Relaxed structures: Pt2Ni9Ge

The Ge and Pt atoms of Pt2Ni9Ge were arranged in different patterns on the sites that they share. All patterns used one cell of 24 atoms with 6 of these sites, and the atoms and the lattice relaxed.

Pt2Ni9Ge (P4/mmm), spin-polarized, relaxed in r2SCAN:
{"group": "P4/mmm", "cell": {"a": 3.609, "c": 10.704}, "sites": [["Ge", "1c", 0.5, 0.5, 0], ["Ni", "1a", 0, 0, 0], ["Ni", "2e", 0, 0.5, 0.5], ["Ni", "2g", 0, 0, 0.3278], ["Ni", "4i", 0, 0.5, 0.1596], ["Pt", "2h", 0.5, 0.5, 0.3322]]}

Pt2Ni9Ge (P4/mmm), spin-polarized, relaxed in PBEsol:
{"group": "P4/mmm", "cell": {"a": 3.588, "c": 10.638}, "sites": [["Ge", "1c", 0.5, 0.5, 0], ["Ni", "1a", 0, 0, 0], ["Ni", "2e", 0, 0.5, 0.5], ["Ni", "2g", 0, 0, 0.3281], ["Ni", "4i", 0, 0.5, 0.1599], ["Pt", "2h", 0.5, 0.5, 0.3322]]}

Pt2Ni9Ge (I4/mmm), I4/mmm order with 67% unlike pairs, spin-polarized, relaxed in PBEsol:
{"group": "I4/mmm", "cell": {"a": 5.062, "c": 21.413}, "sites": [["Ge", "4e", 0, 0, 0.1672], ["Ni", "4c", 0, 0.5, 0], ["Ni", "8f", 0.25, 0.25, 0.25], ["Ni", "8g", 0, 0.5, 0.1673], ["Ni", "16m", 0.2474, 0.2474, 0.0846], ["Pt", "2a", 0, 0, 0], ["Pt", "2b", 0, 0, 0.5], ["Pt", "4e", 0, 0, 0.3332]]}

Pt2Ni9Ge (I4/mmm), I4/mmm order with 56% unlike pairs, spin-polarized, relaxed in r2SCAN:
{"group": "I4/mmm", "cell": {"a": 5.098, "c": 21.502}, "sites": [["Ge", "4e", 0, 0, 0.4175], ["Ni", "4d", 0, 0.5, 0.25], ["Ni", "8g", 0, 0.5, 0.0821], ["Ni", "8h", 0.2447, 0.2447, 0.5], ["Ni", "16m", 0.2471, 0.2471, 0.3347], ["Pt", "4e", 0, 0, 0.0835], ["Pt", "4e", 0, 0, 0.2507]]}

Pt2Ni9Ge (I4/mmm), I4/mmm order with 56% unlike pairs, spin-polarized, relaxed in PBEsol:
{"group": "I4/mmm", "cell": {"a": 5.066, "c": 21.356}, "sites": [["Ge", "4e", 0, 0, 0.4168], ["Ni", "4d", 0, 0.5, 0.25], ["Ni", "8g", 0, 0.5, 0.0824], ["Ni", "8h", 0.2442, 0.2442, 0.5], ["Ni", "16m", 0.2472, 0.2472, 0.3347], ["Pt", "4e", 0, 0, 0.0827], ["Pt", "4e", 0, 0, 0.2501]]}
